Tetragonal TmMn4Al8 from first principles

The starting structure is Materials Project mp-1103516.

VASP relaxed the atoms and the lattice in PBE, with PBE PAW potentials (Al, Mn_pv, Tm_3), a 520 eV cutoff, Gaussian smearing of 0.1 eV and 5×3×3 k-points along the computed cell's own vectors. The spins are collinear and spin–orbit coupling is left out, so no moment has an orbital part. An atom's moment is the part within a sphere round it, so the atoms' moments needn't add up to the cell's. In a test, such moments on V to Ni lay typically 0.2 to 0.4 μB from measured ordered moments. In a test, a search of spin orders like the one below ended with antiparallel spins for three in four known antiferromagnets, and with parallel ones for seven in eight ferromagnets.

Computing times, on virtual CPUs of a shared Intel Xeon server
Method | k-points | Work | Runs | Total CPU time
PBE (VASP) | 5×3×3 | 1 cell of 26 atoms, relaxed | 11 | 5 h
A total includes any relaxation, mostly from another method's geometry, and further runs for band edges, spin states, other properties or references, whose cells and meshes can differ.

The 4f electrons of Tm are frozen in the core, as in Tm³⁺, so no computed moment includes theirs. By Hund's rules the free ion has 7 μB, from spin and orbit together, and a crystal's field can lower that. The PBE formation energy is against the pure elements, each relaxed by the same method, and has no fitted corrections. In a test on known compounds, such values lay typically 0.05 eV per atom from measured enthalpies, and over 0.18 in one case of ten. It doesn't show whether the crystal is stable against other compounds.

The crystal is tetragonal (I4/mmm). Its 26-atom cell in POSCAR format:
TmMn4Al8
1.0
0 0 5.0183
0 8.8047 0
-8.8047 0 0
Al Mn Tm
16 8 2
Direct
0 0.3391 0
0 0.6609 0
0 0 0.3391
0 0 0.6609
0 0.2809 0.5
0.5 0.2191 0
0.5 0 0.7809
0 0.5 0.7191
0.5 0.8391 0.5
0.5 0.1609 0.5
0.5 0.5 0.8391
0.5 0.5 0.1609
0.5 0.7809 0
0 0.7191 0.5
0 0.5 0.2809
0.5 0 0.2191
0.75 0.25 0.75
0.25 0.25 0.75
0.25 0.75 0.75
0.25 0.25 0.25
0.25 0.75 0.25
0.75 0.75 0.25
0.75 0.25 0.25
0.75 0.75 0.75
0 0 0
0.5 0.5 0.5

Spin moments in μB, without the 4f electrons of Tm, in the same order of atoms:
PBE: 0.00 0.00 0.00 0.00 0.00 0.00 0.00 0.00 0.00 0.00 0.00 0.00 0.00 0.00 0.00 0.00 1.76 −1.76 1.76 1.76 −1.76 1.76 −1.76 −1.76 0.00 0.00

Property | Method and value
Net spin moment of the 26-atom cell, without the 4f electrons of Tm | PBE gives 0.00 μB
Formation energy | PBE gives −0.347 eV/atom
Volume | PBE gives 14.96 Å³ per atom

In PBE the state given has antiparallel spins that cancel, and no gap or one of under 0.1 eV. Its spins started with sizes of 4 μB on Mn. The cell was doubled to hold this order. The crystal was first relaxed from a start with parallel spins, and two other patterns of signs were then tried at that geometry. The lower lay 24 meV per atom of Mn below the first state, so it was relaxed in its turn and is the one given. The first had parallel spins, with a net moment of 15.55 μB for this cell. An order that wasn't tried may lie lower. The relaxation kept the symmetry of the atoms and their starting spins. Any distortions of under 0.02 Å were then averaged out.